Computed properties of ZrNbV4 (Cm)

ZrNbV4 was built from TaV2 (Fd-3m) by making a 2 + 2 superlattice of Ta and Zr (001) planes, then rearranging the Zr and Ta atoms into a pattern of space group Cm, then replacing Ta by Nb.

Method
r2SCAN: meta-GGA DFT (our DFT code), gave the structure
HSE06: hybrid DFT (our DFT code), relaxed for itself
PBEsol: plane-wave DFT (our DFT code), relaxed for itself

Computing times, on virtual CPUs of a shared AMD EPYC server
Method | k-points | One run
r2SCAN (our DFT code) | 5×5×4 | 3.1 min on 6 CPUs
r2SCAN (VASP) | 5×5×4 | not given
PBEsol (our DFT code) | 5×5×4 | 2.9 min on 4 CPUs
r2SCAN+SOC (our DFT code) | 5×5×4 | 3.9 min on 8 CPUs
HSE06 (our DFT code) | 5×5×4 | 3.2 min on 16 CPUs
One run is the wall time to compute the 24-atom cell from scratch, at fixed geometry with those k-points, plus any analysis of its bands, orbitals and charges, which differs between methods.

HSE06 tends to make a metal's bands too wide and its moments too large, so a GGA is often nearer to measurement. The density of states is a broadened average over interpolated bands, and can be 20% or more from the value at the Fermi level itself.

Properties
Method | Formation energy (eV/atom) | Volume per atom (Å³) | Density of states within 0.4 eV of E_F (states/eV per atom)
r2SCAN | 0.022 | 15.74 | 1.52
HSE06 | 0.013 | 15.56 | 0.99
PBEsol | 0.008 | 15.30 | 1.47

It has no band gap in r2SCAN, and the states at the Fermi level are mainly V d. It has none in HSE06 either.

Stability
At 0 K, the machine-learned potential PET-OMAD-S finds no imaginary vibration at the zone centre. In r2SCAN it is unstable against its elements.

Structure
The crystal is monoclinic, Cm (No. 8), with a = 10.354 Å, b = 10.159 Å, c = 8.750 Å, β = 124.8°. Its sites are V 4b (0.2008, 0.3772, 0.888), 4b (0.1902, 0.1278, 0.882), 4b (0.1933, 0.1228, 0.383), 4b (0.2020, 0.3734, 0.387), 2a (0.1871, 0, 0.627), 2a (0.6966, 0, 0.632), 4b (0.2021, 0.2499, 0.141), 2a (0.4466, 0, 0.629), 2a (0.9451, 0, 0.630), 4b (0.4473, 0.2584, 0.141); Zr 4b (0.3832, 0.2504, 0.759), 2a (0.3840, 0, 0.260), 2a (0.5116, 0, 0.012); Nb 2a (0.8856, 0, 0.262), 2a (0.0092, 0, 0.012), 4b (0.0096, 0.2486, 0.509).